Bi3RuTi2O9 (C2/m)

This crystal was built from Bi3RuFe2O9 (C2/m; itself made from BiFeO3 by substitution) by replacing Fe by Ti.

How was it computed?
The geometry is from r2SCAN (VASP, 520 eV cutoff) under symmetry constraints. Values from PBEsol (VASP) and the machine-learned potential PET-OMat-S follow a separate relaxation.

Computing times, on virtual CPUs of a shared Intel Xeon server
Method | k-points | One run
r2SCAN (VASP) | 8×8×3 | not given
r2SCAN (GPAW) | 8×8×3 | 16 min on 8 CPUs
PBEsol (VASP) | 8×8×3 | not given
PET-OMat-S | n/a | under 1 s on 1 CPU
One run is the wall time to compute the 15-atom cell from scratch, at fixed geometry with those k-points, plus any analysis of its bands, orbitals and charges, which differs between methods.

A machine-learned potential finds that this structure, once disturbed, distorts and gains at least 118 meV per atom. The density of states is a broadened average over interpolated bands, and can be 20% or more from the value at the Fermi level itself.

Where are the atoms?
data_Bi3RuTi2O9
_symmetry_space_group_name_H-M 'C2/m'
_symmetry_Int_Tables_number 12
_cell_length_a 5.981
_cell_length_b 5.464
_cell_length_c 11.744
_cell_angle_alpha 90
_cell_angle_beta 92.09
_cell_angle_gamma 90
loop_
_atom_site_label
_atom_site_fract_x
_atom_site_fract_y
_atom_site_fract_z
O1 0.1635 0.2335 0.1745
O2 0 0.5 0
O3 0.25 0.25 0.5
O4 0.4296 0 0.3294
Ti1 0.4612 0 0.1624
Ru1 0 0.5 0.5
Bi1 0 0 0
Bi2 0.0684 0 0.3436

What does the calculation predict?
Property | Method and value
Formation energy (eV/atom) | r2SCAN gives −1.797, PBEsol gives −1.726
Volume per atom (Å³) | r2SCAN gives 12.79, PBEsol gives 12.39, PET-OMat-S gives 12.99
Density of states within 0.4 eV of E_F (states/eV per atom) | r2SCAN gives 0.32, PBEsol gives 0.35

It has no band gap in r2SCAN. PBEsol+DMFT in the program w2dynamics has no result, as it moved more charge than its fixed density allows.

What is known of its stability?
At 0 K, PET-OMat-S finds it unstable against strain.